Relaxed structures: BAs

A uniaxial stress strained BAs along [111]. Positive strain is tensile. The atoms and the rest of the lattice relaxed, so that the only stress is the imposed one.

BAs (F-43m), +1.2% uniaxial strain along [111], relaxed in PBEsol (VASP):
{"group": "R3m", "cell": {"a": 3.374, "c": 8.374}, "sites": [["As", "3a", 0, 0, 0.0004], ["B", "3a", 0, 0, 0.2496]]}

BAs (F-43m), +1.2% uniaxial strain along [111], relaxed in LDA (Quantum ESPRESSO):
{"group": "R3m", "cell": {"a": 3.353, "c": 8.323}, "sites": [["As", "3a", 0, 0, 0.9996], ["B", "3a", 0, 0, 0.7504]]}

BAs (F-43m), +1.2% uniaxial strain along [111], relaxed in PBE+D3 (CP2K):
{"group": "R3m", "cell": {"a": 3.386, "c": 8.403}, "sites": [["As", "3a", 0, 0, 0.9996], ["B", "3a", 0, 0, 0.7504]]}

BAs (F-43m), +2.4% uniaxial strain along [111], relaxed in PBEsol (VASP):
{"group": "R3m", "cell": {"a": 3.37, "c": 8.474}, "sites": [["As", "3a", 0, 0, 0.0007], ["B", "3a", 0, 0, 0.2493]]}

BAs (F-43m), +2.4% uniaxial strain along [111], relaxed in LDA (Quantum ESPRESSO):
{"group": "R3m", "cell": {"a": 3.349, "c": 8.421}, "sites": [["As", "3a", 0, 0, 0.0007], ["B", "3a", 0, 0, 0.2493]]}

BAs (F-43m), +2.4% uniaxial strain along [111], relaxed in PBE+D3 (CP2K):
{"group": "R3m", "cell": {"a": 3.383, "c": 8.503}, "sites": [["As", "3a", 0, 0, 0.0006], ["B", "3a", 0, 0, 0.2494]]}

BAs (F-43m), +3.6% uniaxial strain along [111], relaxed in PBEsol (VASP):
{"group": "R3m", "cell": {"a": 3.367, "c": 8.573}, "sites": [["As", "3a", 0, 0, 0.0009], ["B", "3a", 0, 0, 0.2491]]}

BAs (F-43m), +3.6% uniaxial strain along [111], relaxed in LDA (Quantum ESPRESSO):
{"group": "R3m", "cell": {"a": 3.346, "c": 8.52}, "sites": [["As", "3a", 0, 0, 0.001], ["B", "3a", 0, 0, 0.249]]}

BAs (F-43m), +3.6% uniaxial strain along [111], relaxed in PBE+D3 (CP2K):
{"group": "R3m", "cell": {"a": 3.381, "c": 8.602}, "sites": [["As", "3a", 0, 0, 0.0009], ["B", "3a", 0, 0, 0.2491]]}

BAs (F-43m), +3.6% uniaxial strain along [111], other dimensions held, relaxed in PBEsol (VASP):
{"group": "R3m", "cell": {"a": 3.378, "c": 8.573}, "sites": [["As", "3a", 0, 0, 0.0008], ["B", "3a", 0, 0, 0.2492]]}

BAs (F-43m), +3.6% uniaxial strain along [111], other dimensions held, relaxed in LDA (Quantum ESPRESSO):
{"group": "R3m", "cell": {"a": 3.357, "c": 8.52}, "sites": [["As", "3a", 0, 0, 0.9991], ["B", "3a", 0, 0, 0.7509]]}

BAs (F-43m), +3.6% uniaxial strain along [111], other dimensions held, relaxed in PBE+D3 (CP2K):
{"group": "R3m", "cell": {"a": 3.39, "c": 8.602}, "sites": [["As", "3a", 0, 0, 0.9992], ["B", "3a", 0, 0, 0.7508]]}
